Relaxed structures: ZnSnO3

In ZnSnO3, one Zn atom in 8 was replaced by Be or W. All runs used one cell of 40 atoms, in which the atoms and the lattice relaxed.

Be substituting for Zn in ZnSnO3 (R3c), 1 in 8, relaxed in r2SCAN:
{"group": "R3", "cell": {"a": 10.448, "c": 14.114}, "sites": [["Be", "3a", 0, 0, 0.9631], ["O", "9b", 0.002, 0.6557, 0.1216], ["O", "9b", 0.0054, 0.8476, 0.6191], ["O", "9b", 0.0058, 0.8481, 0.9564], ["O", "9b", 0.0093, 0.3224, 0.9556], ["O", "9b", 0.0102, 0.1612, 0.1309], ["O", "9b", 0.0121, 0.1871, 0.4528], ["O", "9b", 0.1709, 0.6892, 0.9565], ["O", "9b", 0.1745, 0.4898, 0.4523], ["Sn", "3a", 0, 0, 0.2187], ["Sn", "3a", 0, 0, 0.7124], ["Sn", "9b", 0.0093, 0.5047, 0.7182], ["Sn", "9b", 0.1671, 0.8306, 0.5498], ["Zn", "3a", 0, 0, 0.4926], ["Zn", "9b", 0, 0.4963, 0.4999], ["Zn", "9b", 0.0031, 0.4992, 0]]}

Be substituting for Zn in ZnSnO3 (R3c), 1 in 8, relaxed in PBEsol:
{"group": "R3", "cell": {"a": 10.466, "c": 14.101}, "sites": [["Be", "3a", 0, 0, 0.9648], ["O", "9b", 0.0004, 0.6543, 0.1209], ["O", "9b", 0.0038, 0.8474, 0.6184], ["O", "9b", 0.0065, 0.8487, 0.9563], ["O", "9b", 0.0083, 0.1596, 0.1299], ["O", "9b", 0.0092, 0.3533, 0.6216], ["O", "9b", 0.0133, 0.1867, 0.4522], ["O", "9b", 0.1693, 0.6888, 0.9557], ["O", "9b", 0.1729, 0.4888, 0.4519], ["Sn", "3a", 0, 0, 0.2191], ["Sn", "3a", 0, 0, 0.7133], ["Sn", "9b", 0.009, 0.5046, 0.7188], ["Sn", "9b", 0.167, 0.8305, 0.5505], ["Zn", "3a", 0, 0, 0.4941], ["Zn", "9b", 0.003, 0.4992, 0.0009], ["Zn", "9b", 0.163, 0.3334, 0.8343]]}

Be substituting for Zn in ZnSnO3 (R3c), 1 in 8, relaxed in r2SCAN+D3(BJ):
{"group": "R3", "cell": {"a": 10.424, "c": 14.06}, "sites": [["Be", "3a", 0, 0, 0.9637], ["O", "9b", 0.0017, 0.6553, 0.1213], ["O", "9b", 0.0051, 0.8475, 0.6189], ["O", "9b", 0.0058, 0.8482, 0.9565], ["O", "9b", 0.0095, 0.3227, 0.9554], ["O", "9b", 0.0099, 0.1609, 0.1306], ["O", "9b", 0.0122, 0.187, 0.4527], ["O", "9b", 0.1706, 0.6892, 0.9562], ["O", "9b", 0.1742, 0.4897, 0.4523], ["Sn", "3a", 0, 0, 0.2188], ["Sn", "3a", 0, 0, 0.7126], ["Sn", "9b", 0.0092, 0.5047, 0.7183], ["Sn", "9b", 0.1671, 0.8306, 0.5499], ["Zn", "3a", 0, 0, 0.4931], ["Zn", "9b", 0.003, 0.4992, 0.0002], ["Zn", "9b", 0.163, 0.3334, 0.8335]]}

W substituting for Zn in ZnSnO3 (R3c), 1 in 8, spin-polarized, relaxed in r2SCAN:
{"group": "R3", "cell": {"a": 10.636, "c": 14.102}, "sites": [["O", "9b", 0.0029, 0.3528, 0.6175], ["O", "9b", 0.005, 0.6542, 0.121], ["O", "9b", 0.0064, 0.1532, 0.1161], ["O", "9b", 0.0075, 0.8529, 0.6209], ["O", "9b", 0.0105, 0.8264, 0.955], ["O", "9b", 0.0133, 0.1827, 0.4535], ["O", "9b", 0.1681, 0.6803, 0.9524], ["O", "9b", 0.1711, 0.4865, 0.4527], ["Sn", "3a", 0, 0, 0.2247], ["Sn", "3a", 0, 0, 0.7191], ["Sn", "9b", 0.0009, 0.4993, 0.217], ["Sn", "9b", 0.1694, 0.8281, 0.0507], ["W", "3a", 0, 0, 0.0149], ["Zn", "3a", 0, 0, 0.5046], ["Zn", "9b", 0.0008, 0.5005, 0.4982], ["Zn", "9b", 0.1677, 0.3384, 0.3326]]}

W substituting for Zn in ZnSnO3 (R3c), 1 in 8, spin-polarized, relaxed in PBEsol:
{"group": "R3", "cell": {"a": 10.675, "c": 14.14}, "sites": [["O", "9b", 0.001, 0.3546, 0.615], ["O", "9b", 0.0058, 0.8524, 0.6198], ["O", "9b", 0.0066, 0.1501, 0.1146], ["O", "9b", 0.0072, 0.8346, 0.9578], ["O", "9b", 0.0149, 0.6815, 0.4553], ["O", "9b", 0.0169, 0.1826, 0.4518], ["O", "9b", 0.1631, 0.6795, 0.9514], ["O", "9b", 0.1684, 0.4855, 0.4512], ["Sn", "3a", 0, 0, 0.2299], ["Sn", "3a", 0, 0, 0.7192], ["Sn", "9b", 0.0004, 0.4986, 0.2172], ["Sn", "9b", 0.1691, 0.826, 0.0525], ["W", "3a", 0, 0, 0.0173], ["Zn", "3a", 0, 0, 0.5063], ["Zn", "9b", 0.1655, 0.3357, 0.8312], ["Zn", "9b", 0.1665, 0.3396, 0.3331]]}

W substituting for Zn in ZnSnO3 (R3c), 1 in 8, spin-polarized, relaxed in r2SCAN+D3(BJ):
{"group": "R3", "cell": {"a": 10.612, "c": 14.042}, "sites": [["O", "9b", 0.0027, 0.3526, 0.6175], ["O", "9b", 0.0048, 0.654, 0.1208], ["O", "9b", 0.0062, 0.1532, 0.1161], ["O", "9b", 0.0073, 0.8529, 0.6208], ["O", "9b", 0.0109, 0.8264, 0.9547], ["O", "9b", 0.0136, 0.1827, 0.4532], ["O", "9b", 0.1679, 0.6804, 0.952], ["O", "9b", 0.1708, 0.4864, 0.4528], ["Sn", "3a", 0, 0, 0.2247], ["Sn", "3a", 0, 0, 0.7194], ["Sn", "9b", 0.0011, 0.4993, 0.2172], ["Sn", "9b", 0.1695, 0.8282, 0.0509], ["W", "3a", 0, 0, 0.0146], ["Zn", "3a", 0, 0, 0.5048], ["Zn", "9b", 0.0008, 0.5006, 0.4985], ["Zn", "9b", 0.1678, 0.3383, 0.3328]]}
